Relaxed structures: Sb4STe5

One point defect at a time was put into a sheet of Sb4STe5: Sb vacancy (site 3 of 4); S-on-Sb antisite (site 3 of 4); Te vacancy (site 5 of 5). The perfect cell has 20 atoms. Its lattice was held, and the atoms relaxed.

A sheet of Sb4STe5, relaxed in PBEsol:
20
Lattice="7.2234 4.1762 0 -7.2234 4.1762 0 0 0 20.6188" pbc="T T F"
Te 1.222 2.088 6.557
Te 1.222 6.264 6.557
S -2.42 4.176 7.006
S 4.804 4.176 7.006
Sb -4.722 4.176 8.218
Sb 2.502 4.176 8.218
Sb -1.268 2.088 8.318
Sb -1.268 6.264 8.318
Te -7.218 4.176 10.238
Te 0.005 4.176 10.238
Te 3.596 2.088 10.299
Te 3.596 6.264 10.299
Sb -2.398 4.176 12.239
Sb 4.826 4.176 12.239
Sb 1.187 2.088 12.299
Sb 1.187 6.264 12.299
Te -1.213 2.088 14.007
Te -4.825 4.176 14.005
Te 2.399 4.176 14.005
Te -1.213 6.264 14.007

A sheet of Sb4STe5, relaxed in r2SCAN:
20
Lattice="7.3528 4.2293 0 -7.3528 4.2293 0 0 0 20.6188" pbc="T T F"
Te 1.288 2.115 6.487
Te 1.288 6.344 6.487
S -2.494 4.229 6.999
S 4.859 4.229 6.999
Sb -4.789 4.229 8.08
Sb 2.564 4.229 8.08
Sb -1.334 2.115 8.389
Sb -1.334 6.344 8.389
Te 3.665 2.115 10.29
Te -0.016 4.229 10.253
Te 7.337 4.229 10.253
Te 3.665 6.344 10.29
Sb -2.415 4.229 12.181
Sb 4.937 4.229 12.181
Sb 1.195 2.115 12.44
Sb 1.195 6.344 12.44
Te -1.233 2.115 14.015
Te -1.233 6.344 14.015
Te -4.896 4.229 14.053
Te 2.457 4.229 14.053

A neutral Sb vacancy (site 3 of 4) in a sheet of Sb4STe5, 20-atom cell, spin-polarized, relaxed in PBEsol:
19
Lattice="7.2234 4.1762 0 -7.2234 4.1762 0 0 0 20.6188" pbc="T T F"
Te 1.354 2.22 6.666
Te 1.354 6.133 6.666
S -2.435 4.176 6.958
S 4.681 4.176 7.079
Sb -4.689 4.176 8.221
Sb -1.285 2.082 8.278
Sb -1.285 6.271 8.278
Sb 2.509 4.176 8.598
Te -0.098 4.176 10.195
Te 7.216 4.176 10.226
Te -3.519 2.214 10.315
Te -3.519 6.138 10.315
Sb 1.144 2.076 12.275
Sb 4.86 4.176 12.282
Sb 1.144 6.277 12.275
Te -1.277 2.228 13.818
Te -1.277 6.125 13.818
Te -4.864 4.176 13.875
Te 2.383 4.176 13.971

A neutral S-on-Sb antisite (site 3 of 4) in a sheet of Sb4STe5, 20-atom cell, relaxed in PBEsol:
20
Lattice="7.2234 4.1762 0 -7.2234 4.1762 0 0 0 20.6188" pbc="T T F"
Te 1.355 2.163 6.579
Te 1.355 6.19 6.579
S -2.369 4.176 6.931
S 4.824 4.176 7.022
Sb -4.672 4.176 8.104
Sb -1.227 2.053 8.213
Sb -1.227 6.299 8.213
Sb 2.522 4.176 8.52
Te -7.148 4.176 10.141
Te -0.032 4.176 10.172
Te -3.472 2.21 10.316
Te -3.472 6.142 10.316
Sb 4.826 4.176 12.032
Sb 1.184 2.114 12.154
Sb 1.184 6.238 12.154
S -2.414 4.176 13.101
Te -1.151 2.207 13.888
Te 2.472 4.176 13.87
Te -1.151 6.145 13.888
Te -5.832 4.176 14.18

A neutral S-on-Sb antisite (site 3 of 4) in a sheet of Sb4STe5, 20-atom cell, relaxed in r2SCAN:
20
Lattice="7.3528 4.2293 0 -7.3528 4.2293 0 0 0 20.6188" pbc="T T F"
Te 1.375 2.161 6.52
Te 1.375 6.298 6.52
S -2.459 4.229 6.903
S 4.969 4.229 7
Sb -4.735 4.229 7.967
Sb -1.282 2.018 8.228
Sb -1.282 6.441 8.228
Sb 2.472 4.229 8.473
Te -7.292 4.229 10.146
Te 0.015 4.229 10.16
Te -3.561 2.183 10.284
Te -3.561 6.276 10.284
Sb 4.893 4.229 11.949
Sb 1.186 2.144 12.28
Sb 1.186 6.315 12.28
S -2.349 4.229 13.106
Te -1.165 2.266 13.95
Te 2.538 4.229 13.895
Te -1.165 6.192 13.95
Te -5.867 4.229 14.25

A neutral Te vacancy (site 5 of 5) in a sheet of Sb4STe5, 20-atom cell, relaxed in PBEsol:
19
Lattice="7.2234 4.1762 0 -7.2234 4.1762 0 0 0 20.6188" pbc="T T F"
Te 1.198 2.037 6.564
Te 1.198 6.315 6.564
S -2.418 4.176 7.048
S 4.799 4.176 6.994
Sb 2.528 4.176 8.128
Sb -1.261 2.13 8.297
Sb -4.768 4.176 8.326
Sb -1.261 6.222 8.297
Te 7.183 4.176 10.232
Te 3.59 2.131 10.278
Te 0.025 4.176 10.344
Te 3.59 6.222 10.278
Sb -2.38 4.176 12.099
Sb 1.251 1.882 12.294
Sb 1.251 6.47 12.294
Sb 4.782 4.176 12.384
Te 2.312 4.176 13.941
Te -1.173 2.121 13.951
Te -1.173 6.232 13.951

A neutral Te vacancy (site 5 of 5) in a sheet of Sb4STe5, 20-atom cell, relaxed in r2SCAN:
19
Lattice="7.3528 4.2293 0 -7.3528 4.2293 0 0 0 20.6188" pbc="T T F"
Te 1.219 2.083 6.547
Te 1.219 6.376 6.547
S 4.838 4.229 6.908
S -2.365 4.229 7.01
Sb 2.635 4.229 8.002
Sb -1.306 2.249 8.268
Sb -1.306 6.209 8.268
Sb -4.976 4.229 8.384
Te 3.667 2.132 10.272
Te 0.011 4.229 10.278
Te 7.338 4.229 10.257
Te 3.667 6.326 10.272
Sb -2.332 4.229 11.949
Sb 1.24 1.738 12.406
Sb 1.24 6.72 12.406
Sb 4.779 4.229 12.519
Te -1.16 2.102 13.971
Te 2.371 4.229 14.029
Te -1.16 6.357 13.971
